Relaxed structures: Hf2TiSe6

A uniaxial stress strained a sheet of Hf2TiSe6 in its plane, at right angles to a shortest lattice vector. Positive strain is tensile. The atoms and the rest of the lattice relaxed, so that the only stress is the imposed one.

A sheet of Hf2TiSe6, relaxed in PBEsol (VASP):
9
Lattice="0 6.2897 0 -5.4471 -3.1449 0 0 0 16.1532" pbc="T T F"
Se -1.816 1.11 6.512
Se -3.578 4.162 6.512
Se -0.054 4.162 6.512
Hf -3.631 0 8.077
Hf 0 0 8.077
Ti -1.816 3.145 8.077
Se -3.578 2.128 9.641
Se -0.054 2.128 9.641
Se -1.816 5.179 9.641

A sheet of Hf2TiSe6, -2% uniaxial strain in its plane, at right angles to a shortest lattice vector, relaxed in PBEsol (VASP):
9
Lattice="0 6.3147 0 -5.3381 -3.1573 0 0 0 16.1532" pbc="T T F"
Se -1.779 1.128 6.5
Se -3.506 4.192 6.499
Se -0.053 4.192 6.499
Hf -3.562 0 8.077
Hf -5.335 3.157 8.077
Ti -1.779 3.157 8.077
Se -3.506 2.123 9.655
Se -0.053 2.123 9.655
Se -1.779 5.187 9.654

A sheet of Hf2TiSe6, -1% uniaxial strain in its plane, at right angles to a shortest lattice vector, relaxed in PBEsol (VASP):
9
Lattice="0 6.3021 0 -5.3926 -3.1511 0 0 0 16.1532" pbc="T T F"
Se -1.798 1.119 6.506
Se -3.542 4.177 6.505
Se -0.053 4.177 6.505
Hf -3.597 0 8.077
Hf -5.391 3.151 8.077
Ti -1.798 3.151 8.077
Se -3.542 2.125 9.648
Se -0.053 2.125 9.648
Se -1.798 5.183 9.647

A sheet of Hf2TiSe6, +1% uniaxial strain in its plane, at right angles to a shortest lattice vector, relaxed in PBEsol (VASP):
9
Lattice="0 6.2777 0 -5.5015 -3.1389 0 0 0 16.1532" pbc="T T F"
Se -1.834 1.102 6.519
Se -3.614 4.148 6.519
Se -0.054 4.148 6.519
Hf -3.666 0 8.077
Hf -0.001 0 8.077
Ti -1.834 3.139 8.077
Se -3.614 2.13 9.634
Se -0.054 2.13 9.634
Se -1.834 5.176 9.634

A sheet of Hf2TiSe6, +2% uniaxial strain in its plane, at right angles to a shortest lattice vector, relaxed in PBEsol (VASP):
9
Lattice="0 6.2655 0 -5.556 -3.1327 0 0 0 16.1532" pbc="T T F"
Se -1.852 1.094 6.525
Se -3.65 4.133 6.526
Se -0.054 4.133 6.526
Hf -3.701 0 8.077
Hf -0.003 0 8.077
Ti -1.852 3.133 8.077
Se -3.65 2.132 9.627
Se -0.054 2.132 9.627
Se -1.852 5.172 9.628

A sheet of Hf2TiSe6, +2% uniaxial strain in its plane, at right angles to a shortest lattice vector, other dimensions held, relaxed in PBEsol (VASP):
9
Lattice="0 6.2897 0 -5.556 -3.1448 0 0 0 16.1532" pbc="T T F"
Se -1.852 1.1 6.529
Se -3.65 4.151 6.529
Se -0.054 4.151 6.529
Hf -3.702 0 8.077
Hf -0.002 0 8.077
Ti -1.852 3.145 8.077
Se -3.65 2.138 9.624
Se -0.054 2.138 9.624
Se -1.852 5.189 9.624
